Computed properties of AgGaO2 (I-42d)

AgGaO2 was modelled from AgGaS2 (I-42d) by replacing S by O.

VASP relaxed the cell in PBE, with PBE PAW potentials (O, Ga_d, Ag), a 520 eV cutoff, Gaussian smearing of 0.1 eV. That geometry also served for r2SCAN+rVV10 (VASP). A copy was also relaxed with the machine-learned potential MACE-MPA-0.

Computing times, on virtual CPUs of a shared server
Method | k-points | One run
PBE (VASP) | 10×10×10 | 2.8 min on 2 CPUs
r2SCAN+rVV10 (VASP) | 10×10×10 | 5.1 min on 6 CPUs
MACE-MPA-0 | n/a | under 1 s on 1 CPU
One run is the wall time to compute the 8-atom cell from scratch, at fixed geometry with those k-points, plus any analysis of its bands, orbitals and charges, which differs between methods.

The density of states is a broadened average over interpolated bands, and can be 20% or more from the value at the Fermi level itself. The orbitals' densities at the program's own Fermi level add up to more than the PBE density of states. Two such values in three are over 10% too low, and some by half.

Band gap (eV): PBE gives 0.00, r2SCAN+rVV10 gives 0.27
Formation energy (eV/atom): PBE gives −1.162, MACE-MPA-0 gives −1.309
Volume per atom (Å³): PBE gives 14.12, MACE-MPA-0 gives 14.22
Bulk modulus (GPa): MACE-MPA-0 gives 91
Density of states at E_F (states/eV per atom): PBE gives 0.03

It has no band gap in PBE, and the states at the Fermi level are mainly Ag d and O p.

A sample of this composition has been made, with a cell that fits R-3m (Zwiener et al., 2019).

At 0 K, MACE-MPA-0 finds no imaginary vibration in a supercell of 64 atoms.

{"space_group": "I-42d (No. 122)", "abc_angstrom": [5.149, 5.149, 8.521], "angles": [90, 90, 90], "sites": [["O", "8d", 0.3356, 0.25, 0.125], ["Ga", "4b", 0, 0, 0.5], ["Ag", "4a", 0, 0, 0]]}